Relaxed structures: ScFe2CP

In ScFe2CP, one Sc atom in 6 was replaced by Ti, Mn or Zr. All runs used one cell of 30 atoms, in which the atoms and the lattice relaxed.

ScFe2CP (Cmcm), relaxed in r2SCAN:
{"group": "Cmcm", "cell": {"a": 3.487, "b": 10.191, "c": 6.472}, "sites": [["C", "4a", 0, 0, 0], ["Fe", "8f", 0, 0.1663, 0.5556], ["P", "4c", 0, 0.2675, 0.25], ["Sc", "4c", 0, 0.4562, 0.75]]}

Ti substituting for Sc in ScFe2CP (Cmcm), 1 in 6, relaxed in r2SCAN:
30
Lattice="5.1974 5.0989 0.0003 5.1974 -5.0989 0.0003 3.4645 0 -6.4511" pbc="T T T"
C 3.508 -0.012 -6.417
C 6.887 -0.009 -6.416
C 10.395 0.006 -6.448
Fe 8.677 -3.41 -6.086
Fe 6.913 1.693 -6.092
Fe 10.396 1.7 -6.095
P 6.934 -2.736 -4.838
Ti 5.197 -0.379 -4.838
Sc 8.653 -0.448 -4.838
Sc 12.136 -0.448 -4.838
P 5.197 2.381 -4.838
P 8.658 2.363 -4.838
Fe 8.678 -3.406 -3.584
Fe 6.915 1.688 -3.59
Fe 10.393 1.7 -3.581
C 3.508 -0.009 -3.261
C 6.886 -0.012 -3.259
C 10.394 0.006 -3.228
Fe 3.486 -1.698 -2.883
Fe 6.907 -1.701 -2.883
Fe 5.197 3.415 -2.863
P 5.191 -2.375 -1.596
P 8.662 -2.368 -1.612
Sc 1.742 0.44 -1.618
Sc 5.187 0.44 -1.607
Sc 8.662 0.438 -1.612
P 6.936 2.724 -1.629
Fe 6.93 -1.684 -0.362
Fe 3.444 -1.698 -0.343
Fe 5.22 3.398 -0.342

Ti substituting for Sc in ScFe2CP (Cmcm), 1 in 6, relaxed in PBEsol:
30
Lattice="5.1687 5.0808 0.0003 5.1687 -5.0808 0.0003 3.4454 0 -6.4279" pbc="T T T"
C 3.491 -0.012 -6.393
C 6.847 -0.009 -6.391
C 10.337 0.006 -6.424
Fe 8.628 -3.395 -6.062
Fe 6.875 1.69 -6.068
Fe 10.339 1.697 -6.07
P 6.895 -2.724 -4.82
Ti 5.168 -0.381 -4.821
Sc 8.604 -0.446 -4.82
Sc 12.07 -0.446 -4.821
P 5.168 2.376 -4.821
P 8.61 2.357 -4.821
Fe 8.63 -3.39 -3.573
Fe 6.877 1.686 -3.579
Fe 10.336 1.697 -3.57
C 3.49 -0.009 -3.25
C 6.846 -0.012 -3.249
C 10.337 0.006 -3.217
Fe 3.466 -1.694 -2.869
Fe 6.87 -1.697 -2.869
Fe 5.168 3.4 -2.85
P 5.163 -2.369 -1.591
P 8.614 -2.361 -1.606
Sc 1.733 0.438 -1.611
Sc 5.159 0.438 -1.602
Sc 8.614 0.437 -1.606
P 6.898 2.711 -1.622
Fe 6.892 -1.681 -0.363
Fe 3.426 -1.694 -0.345
Fe 5.19 3.383 -0.344

Mn substituting for Sc in ScFe2CP (Cmcm), 1 in 6, spin-polarized, relaxed in r2SCAN (doubtful):
30
Lattice="5.2069 5.1873 0.0061 5.2069 -5.1873 0.0061 3.4636 0 -6.4736" pbc="T T T"
C 3.491 -0.023 -6.452
C 6.904 -0.012 -6.441
Fe 8.682 -3.486 -6.099
Fe 6.919 1.712 -6.101
Fe 10.41 1.702 -6.073
Sc 8.65 -0.442 -4.85
Mn 5.201 -0.188 -4.852
P 8.646 2.44 -4.854
P 5.201 2.5 -4.852
P 6.963 -2.747 -4.844
Sc 12.166 -0.442 -4.842
Fe 8.691 -3.475 -3.597
Fe 6.928 1.701 -3.599
Fe 10.406 1.702 -3.619
C 3.498 -0.012 -3.263
C 6.911 -0.023 -3.252
C 10.417 -0.017 -3.212
Fe 3.51 -1.726 -2.9
Fe 6.904 -1.731 -2.883
Fe 5.203 3.461 -2.868
P 5.188 -2.428 -1.588
P 8.676 -2.423 -1.609
Sc 1.744 0.403 -1.621
Sc 5.195 0.403 -1.61
Sc 8.676 0.404 -1.609
P 6.958 2.759 -1.636
Fe 6.943 -1.727 -0.356
Fe 3.429 -1.726 -0.331
Fe 5.242 3.456 -0.342
C 6.935 -0.017 -0.007

Mn substituting for Sc in ScFe2CP (Cmcm), 1 in 6, spin-polarized, relaxed in PBEsol:
30
Lattice="5.1304 5.1254 0.0005 5.1304 -5.1254 0.0005 3.4196 0 -6.4224" pbc="T T T"
C 3.475 -0.018 -6.368
C 6.791 -0.01 -6.37
Fe 8.556 -3.433 -6.058
Fe 6.835 1.7 -6.067
Fe 10.26 1.662 -6.064
P 6.831 -2.751 -4.816
Sc 8.525 -0.459 -4.816
Sc 11.996 -0.459 -4.816
Mn 5.13 -0.086 -4.817
P 5.13 2.425 -4.817
P 8.559 2.375 -4.816
Fe 8.555 -3.425 -3.566
Fe 6.834 1.693 -3.575
Fe 10.261 1.662 -3.568
C 3.469 -0.01 -3.263
C 6.785 -0.018 -3.265
C 10.263 -0.021 -3.205
Fe 3.456 -1.703 -2.878
Fe 6.799 -1.709 -2.874
Fe 5.134 3.416 -2.846
P 5.111 -2.407 -1.588
P 8.55 -2.386 -1.605
Sc 1.724 0.424 -1.596
Sc 5.116 0.424 -1.614
Sc 8.55 0.415 -1.605
P 6.859 2.718 -1.622
Fe 6.837 -1.709 -0.365
Fe 3.384 -1.703 -0.333
Fe 5.172 3.416 -0.336
C 6.838 -0.021 -0.005

Zr substituting for Sc in ScFe2CP (Cmcm), 1 in 6, relaxed in r2SCAN:
30
Lattice="5.2329 5.0975 0 5.2329 -5.0975 0 3.4886 0 -6.476" pbc="T T T"
C 10.467 0.006 -6.474
Fe 8.729 -3.404 -6.117
Fe 6.968 1.695 -6.119
Fe 10.467 1.703 -6.119
P 6.985 -2.742 -4.857
Zr 5.233 -0.453 -4.857
Sc 8.727 -0.446 -4.855
Sc 12.205 -0.446 -4.859
P 5.233 2.38 -4.857
P 8.713 2.355 -4.857
Fe 8.731 -3.402 -3.595
Fe 6.97 1.694 -3.597
Fe 10.464 1.703 -3.595
C 3.491 -0.002 -3.236
C 6.976 -0.002 -3.235
C 10.464 0.006 -3.24
Fe 3.489 -1.7 -2.88
Fe 6.976 -1.7 -2.881
Fe 5.233 3.411 -2.878
P 5.234 -2.37 -1.615
P 8.721 -2.367 -1.619
Sc 1.745 0.45 -1.635
Sc 5.232 0.45 -1.604
Sc 8.721 0.448 -1.619
P 6.976 2.728 -1.623
Fe 3.488 -1.7 -0.358
Fe 6.977 -1.687 -0.36
Fe 5.234 3.397 -0.357
C 3.486 -0.002 -0.002
C 5.234 5.096 -0.003

Zr substituting for Sc in ScFe2CP (Cmcm), 1 in 6, relaxed in PBEsol:
30
Lattice="5.2045 5.0779 0.0001 5.2045 -5.0779 0.0001 3.4696 0 -6.4511" pbc="T T T"
C 10.41 0.006 -6.449
Fe 8.682 -3.387 -6.091
Fe 6.93 1.692 -6.092
Fe 10.41 1.7 -6.093
P 6.947 -2.73 -4.838
Zr 5.204 -0.449 -4.838
Sc 8.678 -0.445 -4.837
Sc 12.14 -0.445 -4.84
P 8.666 2.348 -4.838
P 5.204 2.374 -4.838
Fe 8.684 -3.386 -3.584
Fe 6.931 1.691 -3.585
Fe 10.408 1.7 -3.584
C 3.472 -0.002 -3.223
C 6.938 -0.002 -3.223
C 10.408 0.006 -3.228
Fe 3.469 -1.697 -2.866
Fe 6.939 -1.697 -2.868
Fe 5.204 3.394 -2.863
P 5.206 -2.363 -1.609
P 8.674 -2.36 -1.613
Sc 1.735 0.447 -1.627
Sc 5.204 0.447 -1.599
Sc 8.674 0.446 -1.613
P 6.938 2.715 -1.616
Fe 3.47 -1.697 -0.359
Fe 6.939 -1.684 -0.362
Fe 5.205 3.381 -0.358
C 3.467 -0.002 -0.002
C 5.206 5.076 -0.003
